Computed properties of Ga2AlAs3 (Cc)

This crystal was modelled from Ga2AlAs3 (Imm2; itself made from GaAs by substitution) by rearranging the Al and Ga atoms into a pattern of space group Cc.

Method
Structure relaxed by PBEsol in the program VASP. Also run on that structure: the hybrid HSE06@PBE (GPAW). Relaxed separately: the machine-learned potential PET-OMAD-S.

Computing times, on virtual CPUs of a shared server
Method | k-points | One run
PBEsol (VASP) | 4×4×4 | not given
r2SCAN (GPAW) | 4×4×4 | 2.6 min on 2 CPUs
HSE06@PBE (GPAW) | 2×2×2 | 63 s on 2 CPUs
PET-OMAD-S | n/a | under 1 s on 1 CPU
One run is the wall time to compute the 12-atom cell from scratch, at fixed geometry with those k-points, plus any analysis of its bands, orbitals and charges, which differs between methods.

Properties
Property | Method and value
Band gap (eV) | PBEsol gives 0.92, HSE06@PBE gives 1.78
Formation energy (eV/atom) | PBEsol gives −0.351, PET-OMAD-S gives −0.347
Volume per atom (Å³) | PBEsol gives 22.77, PET-OMAD-S gives 22.80
Bulk modulus (GPa) | PET-OMAD-S gives 65
Harmonic-mean electron mass (m_e) | PBEsol gives 0.056
Harmonic-mean hole mass (m_e) | PBEsol gives 0.13

In PBEsol the gap is direct in this ordered cell; the valence edge is mainly As p; the conduction edge is mainly As s and Ga s.

Experiment
The measured band gap is 1.853 eV at 293 K (Papatryfonos et al., 2021; on samples of about this composition whose sites are disordered), while HSE06@PBE gives 1.78 eV.

Stability
At 0 K, PET-OMAD-S finds no imaginary vibration at the zone centre.

Structure
The crystal is monoclinic, Cc (No. 9), with a = 6.942 Å, b = 12.024 Å, c = 6.943 Å, β = 109.5°. Its sites are Al 4a (0.417, 0.4166, 0.001); Ga 4a (0.416, 0.0833, 0.000), 4a (0.416, 0.2496, 0.500); As 4a (0.042, 0.0837, 0.876), 4a (0.041, 0.5832, 0.375), 4a (0.041, 0.2503, 0.375).